Relaxed structures: Ba2TiSnO6

One point defect at a time was put into Ba2TiSnO6: Ba vacancy; Sn interstitial; Cu interstitial. The perfect cell has 30 atoms. Its lattice was held, and the atoms relaxed.

A neutral Ba vacancy in Ba2TiSnO6 (Fm-3m), 30-atom cell, spin-polarized, relaxed in PBEsol (VASP):
{"group": "I-4m2", "cell": {"a": 5.723, "c": 24.283}, "sites": [["Ba", "2a", 0, 0, 0], ["Ba", "4e", 0, 0, 0.1672], ["Ba", "4e", 0, 0, 0.3366], ["O", "4f", 0, 0.5, 0.1684], ["O", "4f", 0, 0.5, 0.5032], ["O", "4f", 0, 0.5, 0.6655], ["O", "8h", 0.2425, 0.2575, 0.25], ["O", "16j", 0.2374, 0.2507, 0.9146], ["Sn", "2d", 0, 0.5, 0.75], ["Sn", "4f", 0, 0.5, 0.0811], ["Ti", "2c", 0, 0.5, 0.25], ["Ti", "4f", 0, 0.5, 0.5797]]}

A neutral Sn interstitial in Ba2TiSnO6 (Fm-3m), 30-atom cell, relaxed in PBEsol (VASP):
31
Lattice="-2.8617 1.6522 -4.6732 2.8617 4.9567 0 8.5852 -1.6522 -9.3465" pbc="T T T"
O 7.195 2.495 -13.956
O 5.818 1.712 -11.794
O 7.224 4.113 -11.84
Ba 8.586 1.605 -11.645
Sn 5.793 0.002 -10.621
O 4.218 0.815 -9.651
Ba 5.911 3.288 -9.572
O 7.249 0.873 -9.412
O 8.655 3.261 -9.423
O 4.302 5.426 -9.096
Ti 2.838 1.662 -8.693
Ti 8.724 1.671 -8.272
O 3.995 3.013 -8.136
Ba 6.03 -0.008 -7.342
O 3.431 0.539 -7.127
O 1.37 2.401 -7.055
O 7.433 2.507 -7.132
Ba 2.743 5.105 -6.987
Sn 3.817 2.487 -6.203
Sn 6.12 3.715 -6.107
Sn 0.034 3.219 -5.718
O 5.168 1.173 -5.291
Ba 0.043 6.573 -4.669
O -0.065 1.547 -4.535
O 1.471 4.02 -4.541
O 4.194 4.175 -4.303
Ba 2.495 1.386 -4.095
Ti 2.757 4.809 -3.412
O 1.444 5.735 -2.361
O 2.794 3.297 -2.192
O 1.248 0.798 -2.082

A neutral Cu interstitial in Ba2TiSnO6 (Fm-3m), 30-atom cell, spin-polarized, relaxed in PBEsol (VASP):
31
Lattice="-2.8617 1.6522 -4.6732 2.8617 4.9567 0 8.5852 -1.6522 -9.3464" pbc="T T T"
O 7.135 2.48 -13.992
O 5.761 1.641 -11.745
Ba 8.564 1.65 -11.663
O 7.17 4.062 -11.725
Sn 5.755 -0.028 -10.548
O 7.231 0.818 -9.373
O 8.636 3.222 -9.373
Ba 5.807 3.269 -9.362
O 1.534 0.841 -9.271
O 4.316 0.821 -9.298
O 3.214 3.389 -9.015
Ti 8.627 1.604 -8.203
Ti 2.971 1.581 -8.034
Ba 5.982 -0.2 -7.309
O 5.646 4.873 -7.087
O 1.501 2.446 -6.999
O 7.24 2.424 -7.046
Ba 2.862 4.97 -6.958
O 4.351 2.187 -6.772
Sn -0.011 3.301 -5.84
Sn 5.81 3.321 -5.788
Cu 4.726 0.856 -5.372
Ba 0.048 6.567 -4.71
O -0.036 1.62 -4.629
O 4.265 4.142 -4.617
O 1.437 4.163 -4.642
Ba 2.535 1.79 -4.495
Ti 2.847 4.941 -3.483
O 1.487 5.741 -2.371
O 1.39 0.791 -2.332
O 2.838 3.329 -2.348
